Tetragonal PtZnAl4 from first principles

The starting structure is that of Al2Cu (I4/mcm), with Cu replaced by equal parts of Pt and Zn in one ordered arrangement.

Structure relaxed by LDA in the program VASP. Relaxed separately: the machine-learned potential PET-OMAD-S.

Computing times, on virtual CPUs of a shared server
Method | k-points | One run
LDA (VASP) | 9×9×9 | not given
r2SCAN (GPAW) | 9×9×9 | 6.2 min on 2 CPUs
PET-OMAD-S | n/a | under 1 s on 1 CPU
One run is the wall time to compute the 6-atom cell from scratch, at fixed geometry with those k-points, plus any analysis of its bands, orbitals and charges, which differs between methods.

The density of states is a broadened average over interpolated bands, and can be 20% or more from the value at the Fermi level itself. The k-mesh alone can make changes of about 3% in the density of states, so its trend here is hardly resolved.

The crystal is tetragonal (I422). Its primitive cell in JSON:
{"lattice_angstrom": [[2.4834, -3.063, 3.063], [2.4834, 3.063, -3.063], [-2.4834, 3.063, 3.063]], "species": ["Al", "Al", "Al", "Al", "Zn", "Pt"], "fractional": [[0.597, 0.403, 0.5], [0.403, 0.903, 0.8059], [0.097, 0.597, 0.1941], [0.903, 0.097, 0.5], [0.0, 0.0, 0.0], [0.5, 0.5, 0.0]]}

At 0 K, PET-OMAD-S finds no imaginary vibration in a supercell of 48 atoms.

Property | Method and value
Formation energy (eV/atom) | LDA gives −0.400, PET-OMAD-S gives −0.361
Volume per atom (Å³) | LDA gives 15.53, PET-OMAD-S gives 15.86
Bulk modulus (GPa) | PET-OMAD-S gives 110
Density of states at E_F (states/eV per atom) | LDA gives 0.35

It has no band gap in LDA.